Orthorhombic NiRh2 from first principles

This crystal was modelled from NiCu2 (Immm; itself made from Cu by substitution) by replacing Cu by Rh.

How was it computed?
Structure relaxed by PBEsol in the program GPAW. Relaxed separately: the machine-learned potential MACE-MPA-0.

Computing times, on virtual CPUs of a shared server
Method | k-points | One run
PBEsol (GPAW) | 16×16×16 | 10 min on 8 CPUs
r2SCAN (VASP) | 16×16×16 | not given
MACE-MPA-0 | n/a | under 1 s on 1 CPU
One run is the wall time to compute the 3-atom cell from scratch, at fixed geometry with those k-points, plus any analysis of its bands, orbitals and charges, which differs between methods.

The density of states is a broadened average over interpolated bands, and can be 20% or more from the value at the Fermi level itself. The properties listed below are for a state with no moment on Ni. The Fermi velocity is from interpolated bands, which at times puts it 10 to 20% too low.

Where are the atoms?
The crystal is orthorhombic (Immm). Its primitive cell in extended XYZ format, in Å:
3
Lattice="-2.6609 0 0 0 3.6466 0 1.3304 -1.8233 -3.9062" pbc="T T T"
Ni -1.33 1.823 0
Rh 0 0 -1.284
Rh -1.33 1.823 -2.622

What is known of its stability?
At 0 K, MACE-MPA-0 finds no imaginary vibration in a supercell of 48 atoms. In PBEsol it is unstable against its elements.

What does the calculation predict?
Formation energy (eV/atom): PBEsol gives 0.034, MACE-MPA-0 gives 0.028
Volume per atom (Å³): PBEsol gives 12.63, MACE-MPA-0 gives 13.27
Bulk modulus (GPa): MACE-MPA-0 gives 245
Density of states at E_F (states/eV per atom): PBEsol gives 1.68
Mean Fermi velocity (10⁵ m/s): PBEsol gives 2.8

It has no band gap in PBEsol, and the states at the Fermi level are mainly Rh d and Ni d.